Crystal record: Mo2Pt2Se7Te (Pm)

This crystal was derived from Sn2Pt2Se7Te (Pm; itself made from PtSe2 by substitution) by replacing Sn by Mo.

How was it computed?
Structure relaxed by PBEsol in the program VASP. Relaxed separately: the machine-learned potential PET-OMat-S.

Computing times, on virtual CPUs of a shared server
Method | k-points | One run
PBEsol (VASP) | 6×8×2 | 3.1 min on 4 CPUs
PET-OMat-S | n/a | under 1 s on 1 CPU
One run is the wall time to compute the 12-atom cell from scratch, at fixed geometry with those k-points, plus any analysis of its bands, orbitals and charges, which differs between methods.

The cell's proportions changed by 35% as it relaxed. A machine-learned potential finds that this structure, once disturbed, distorts and gains at least 31 meV per atom. The density of states is a broadened average over interpolated bands, and can be 20% or more from the value at the Fermi level itself.

Where are the atoms?
data_Mo2Pt2Se7Te
_symmetry_space_group_name_H-M 'Pm'
_symmetry_Int_Tables_number 6
_cell_length_a 6.367
_cell_length_b 3.501
_cell_length_c 11.768
_cell_angle_alpha 90
_cell_angle_beta 91.08
_cell_angle_gamma 90
loop_
_atom_site_label
_atom_site_fract_x
_atom_site_fract_y
_atom_site_fract_z
Se1 0.2122 0.5 0.0967
Se2 0.704 0.5 0.4098
Se3 0.3206 0 0.2944
Se4 0.772 0 0.6774
Se5 0.1754 0.5 0.5684
Se6 0.7357 0.5 0.9192
Se7 0.2838 0 0.8204
Mo1 0.0363 0.5 0.2994
Mo2 0.0052 0.5 0.778
Te1 0.7929 0 0.1697
Pt1 0.022 0 0.98
Pt2 0.94 0 0.4865

What does the calculation predict?
Property | Method and value
Formation energy (eV/atom) | PBEsol gives −0.307, PET-OMat-S gives −0.304
Volume per atom (Å³) | PBEsol gives 21.85, PET-OMat-S gives 25.86
Density of states within 0.4 eV of E_F (states/eV per atom) | PBEsol gives 0.46

It has no band gap in PBEsol, and the states at the Fermi level are mainly Mo d and Se p.

What is known of its stability?
At 0 K, PET-OMat-S finds almost no stiffness against one strain.